Relaxed structures: AuInS2

In AuInS2, every In atom was replaced by Ga, Y or Sb. Each began in the structure of AuInS2, and the atoms and the lattice relaxed within its symmetry.

AuYS2 (P3m1), unstable to distortion according to a learned potential, relaxed in PBEsol (GPAW):
{"group": "P3m1", "cell": {"a": 4.39, "c": 5.605}, "sites": [["Au", "1b", "1/3", "2/3", 0.352], ["S", "1a", 0, 0, 0.4807], ["S", "1b", "1/3", "2/3", 0.9005], ["Y", "1a", 0, 0, 0.0169]]}

AuGaS2 (P3m1), held on the lattice of AuInS2, relaxed in PBEsol (GPAW):
{"group": "P3m1", "cell": {"a": 4.119, "c": 6.617}, "sites": [["Au", "1b", "1/3", "2/3", 0.4338], ["Ga", "1a", 0, 0, 0.0282], ["S", "1a", 0, 0, 0.382], ["S", "1b", "1/3", "2/3", 0.906]]}
